Orthorhombic SrAu2GeS4 from first principles

The starting structure is a calculated one from the Alexandria database (agm002312225).

Method
Structure relaxed by PBEsol in the program VASP. Also run on that structure: G0W0@r2SCAN (VASP). Relaxed separately: the machine-learned potential SevenNet-l3i5.

Computing times, on virtual CPUs of a shared Intel Xeon server
Method | k-points | One run
PBEsol (VASP) | 5×5×5 | 2.2 min on 1 CPU
r2SCAN (VASP) | 5×5×5 | 2.4 min on 2 CPUs
revPBE0 (VASP) | 3×3×3 | 2.5 min on 12 CPUs
HSE06 (VASP) | 3×3×3 | 2.5 min on 12 CPUs
G0W0@r2SCAN (VASP) | 3×3×3 | 56 min on 16 CPUs
evGW0@r2SCAN (VASP) | 3×3×3 | 52 min on 16 CPUs
SevenNet-l3i5 | n/a | under 1 s on 1 CPU
One run is the wall time to compute the 8-atom cell from scratch, at fixed geometry with those k-points, plus any analysis of its bands, orbitals and charges, which differs between methods.

A machine-learned potential finds that this structure, once disturbed, distorts and gains at least 8 meV per atom. The G0W0@r2SCAN k-mesh misses a band edge, which was reached by a step of 0.62 eV along the PBEsol bands. The formation energy's elemental references include the S8 molecule. Optical values are for the mean permittivity over polarisations, from direct transitions, broadened by 0.1 eV or more, and lack excitons, local fields and phonons. They have a k-mesh of their own (8×8×8), which can leave them a few per cent off. For G0W0@r2SCAN they come from the transitions of PBEsol, all moved by the difference between the direct gaps, which can jump by a few tenths of an eV where that gap changes its k-point or its bands. The onset of absorption is not the band gap. In tests on known crystals, it was typically 23% too low in PBEsol and 8% too low in r2SCAN.

Structure
Orthorhombic, I222 (No. 23), with a = 6.323 Å, b = 7.517 Å, c = 7.822 Å
S 8k (0.199, 0.323, 0.167)
Ge 2d (0, 1/2, 0)
Sr 2a (0, 0, 0)
Au 4h (0, 0.192, 1/2)

Properties
Property | Method and value
Band gap (eV) | PBEsol gives 0.64, G0W0@r2SCAN gives 1.66
Formation energy (eV/atom) | PBEsol gives −0.704, SevenNet-l3i5 gives −0.686
Volume per atom (Å³) | PBEsol gives 23.23, SevenNet-l3i5 gives 25.71
Onset of strong absorption (10 per μm), in eV | PBEsol gives 2.23, G0W0@r2SCAN gives 3.27

In PBEsol the gap is indirect; the valence edge is mainly Au d, Au s and S p. In GPAW, PBEsol gives a band gap of 0.50 eV. The self-consistent evGW0@r2SCAN in the program VASP gives a band gap of 1.74 eV. revPBE0 typically makes a semiconductor's gap 0.6 eV too wide. The hybrid revPBE0 in the program VASP disagrees on the band gap, giving 2.24 eV. LDA in the program GPAW disagrees on the band gap, giving 0.17 eV.

Stability
At 0 K, SevenNet-l3i5 finds almost no stiffness against one strain.